Relaxed structures: BiSbSe3

One point defect at a time was put into BiSbSe3: Se vacancy (site 3 of 6); O interstitial. The perfect cell has 40 atoms. Its lattice was held, and the atoms relaxed.

A neutral Se vacancy (site 3 of 6) in BiSbSe3 (Pmn21), 40-atom cell, relaxed in r2SCAN+D3(BJ):
39
Lattice="8.1031 0 0 0 -12.0592 0 -4.0515 0 -11.5274" pbc="T T T"
Bi -2.105 -4.702 -11.024
Bi 2.105 -4.702 -11.024
Se -2.021 -10.562 -10.931
Se 2.021 -10.562 -10.931
Se -2.081 -2.267 -9.903
Se 2.081 -2.267 -9.903
Bi 0 -9.268 -9.569
Bi 4.052 -9.32 -9.552
Se 0 -5.606 -9.265
Sb 4.052 -3.566 -8.413
Se 4.052 -11.555 -7.89
Se 0 -11.537 -7.895
Sb 0 -3.459 -7.655
Se -2.029 -8.392 -7.203
Se 2.029 -8.392 -7.203
Se -2.015 -4.658 -6.461
Se 2.015 -4.658 -6.461
Sb -2.012 -10.775 -6.146
Sb 2.012 -10.775 -6.146
Bi 0 -7.138 -5.321
Se 4.052 -1.547 -5.253
Bi 4.052 -7.217 -5.238
Se 0 -1.556 -5.192
Se 0 -9.636 -4.165
Se 4.052 -9.662 -4.102
Bi 2.066 -2.926 -4.016
Bi 6.037 -2.926 -4.016
Se 2.013 -6.399 -3.407
Se 6.09 -6.399 -3.407
Se 2.045 -0.56 -2.282
Se 6.058 -0.56 -2.282
Sb 2.01 -8.651 -1.945
Sb 6.094 -8.651 -1.945
Se 0 -3.615 -1.47
Se 4.052 -3.74 -1.448
Sb 4.052 -1.227 -0.657
Se 4.052 -7.474 -0.592
Se 0 -7.424 -0.534
Sb 0 -1.196 -0.498

A neutral Se vacancy (site 3 of 6) in BiSbSe3 (Pmn21), 40-atom cell, relaxed in rVV10:
39
Lattice="8.2868 0 0 0 -12.1303 0 -4.1434 0 -11.6605" pbc="T T T"
Se -2.067 -10.633 -11.073
Se 2.067 -10.633 -11.073
Bi -2.166 -4.736 -11.137
Bi 2.166 -4.736 -11.137
Se -2.123 -2.237 -9.993
Se 2.123 -2.237 -9.993
Bi 0 -9.284 -9.673
Bi 4.143 -9.344 -9.651
Se 0 -5.67 -9.382
Sb 4.143 -3.592 -8.421
Se 0 -11.664 -8.02
Se 4.143 -11.688 -8.009
Sb 0 -3.426 -7.774
Se -2.077 -8.427 -7.315
Se 2.077 -8.427 -7.315
Se -2.062 -4.706 -6.553
Se 2.062 -4.706 -6.553
Sb -2.059 -10.879 -6.243
Sb 2.059 -10.879 -6.243
Se 4.143 -1.581 -5.375
Bi 4.143 -7.256 -5.268
Bi 0 -7.181 -5.349
Se 0 -1.557 -5.273
Se 0 -9.746 -4.178
Se 4.143 -9.769 -4.107
Bi 2.117 -2.956 -4.043
Bi 6.17 -2.956 -4.043
Se 2.057 -6.402 -3.43
Se 6.23 -6.402 -3.43
Se 2.097 -0.496 -2.339
Se 6.19 -0.496 -2.339
Sb 2.054 -8.75 -1.935
Sb 6.233 -8.75 -1.935
Se 4.143 -3.763 -1.499
Se 0 -3.647 -1.52
Sb 4.143 -1.199 -0.656
Se 4.143 -7.5 -0.593
Se 0 -7.439 -0.501
Sb 0 -1.164 -0.532

A neutral O interstitial in BiSbSe3 (Pmn21), 40-atom cell, relaxed in r2SCAN+D3(BJ):
41
Lattice="8.1031 0 0 0 -12.0592 0 -4.0515 0 -11.5274" pbc="T T T"
Bi -1.947 -4.877 -11.077
Bi 2.093 -4.911 -11.084
Se -2.102 -10.6 -10.879
Se 1.996 -10.554 -10.94
Se 2.117 -2.445 -9.955
Se -1.971 -2.417 -9.945
Bi -0.074 -9.178 -9.717
Bi 4.003 -9.2 -9.657
Se 4.117 -5.661 -9.198
Se 0.063 -5.634 -9.197
Se 0.306 -11.705 -8.316
Se 3.835 -11.549 -7.923
Sb 4.106 -3.373 -7.803
Sb 0.052 -3.366 -7.737
O -1.268 -0.01 -7.556
Se -2.042 -8.594 -7.229
Se 1.932 -8.403 -7.229
Se -1.953 -4.575 -6.394
Se 2.085 -4.57 -6.39
Sb 5.787 -11.003 -6.175
Sb 1.897 -10.817 -6.239
Bi -0.12 -7.259 -5.342
Bi 3.958 -7.242 -5.339
Se 0.089 -1.519 -5.168
Se 4.117 -1.54 -5.181
Se 3.9 -9.654 -4.115
Se -0.093 -9.647 -4.07
Bi 2.079 -2.81 -3.813
Bi 6.149 -2.806 -3.83
Se 1.956 -6.444 -3.481
Se 5.986 -6.424 -3.458
Se 2.096 -0.525 -2.161
Se 6.139 -0.527 -2.17
Sb 1.931 -8.728 -2.116
Sb 6.015 -8.678 -2.031
Se 0.067 -3.674 -1.477
Se 4.126 -3.675 -1.463
Se -0.086 -7.491 -0.629
Se 3.967 -7.479 -0.637
Sb 0.06 -1.301 -0.4
Sb 4.12 -1.276 -0.447

A neutral O interstitial in BiSbSe3 (Pmn21), 40-atom cell, relaxed in rVV10:
41
Lattice="8.2868 0 0 0 -12.1303 0 -4.1434 0 -11.6605" pbc="T T T"
Bi -1.95 -4.91 -11.174
Bi 2.184 -4.937 -11.178
Se 1.974 -10.627 -11.052
Se -2.193 -10.646 -11.041
Se -1.971 -2.378 -10.033
Se 2.21 -2.404 -10.035
Bi -0.128 -9.165 -9.82
Bi 4.046 -9.225 -9.756
Se 0.105 -5.693 -9.284
Se 4.253 -5.719 -9.284
Se 0.267 -11.8 -8.456
Se 3.91 -11.675 -8.046
Sb 4.234 -3.327 -7.871
Sb 0.085 -3.319 -7.793
O -1.304 -0.086 -7.604
Se 1.94 -8.435 -7.351
Se -2.137 -8.607 -7.35
Se -1.948 -4.615 -6.454
Se 2.176 -4.606 -6.462
Sb 1.916 -10.92 -6.354
Sb 5.897 -11.073 -6.244
Bi -0.162 -7.304 -5.388
Bi 4 -7.281 -5.38
Se 4.251 -1.551 -5.249
Se 0.141 -1.518 -5.236
Se -0.153 -9.78 -4.119
Se 3.948 -9.766 -4.136
Bi 2.162 -2.878 -3.856
Bi 6.328 -2.862 -3.871
Se 1.952 -6.46 -3.511
Se 6.085 -6.451 -3.491
Se 2.185 -0.474 -2.219
Se 6.319 -0.468 -2.225
Sb 1.944 -8.822 -2.082
Sb 6.122 -8.803 -2.067
Se 0.11 -3.713 -1.521
Se 4.266 -3.717 -1.511
Se 4.005 -7.505 -0.662
Se -0.141 -7.525 -0.634
Sb 4.251 -1.251 -0.481
Sb 0.107 -1.269 -0.432
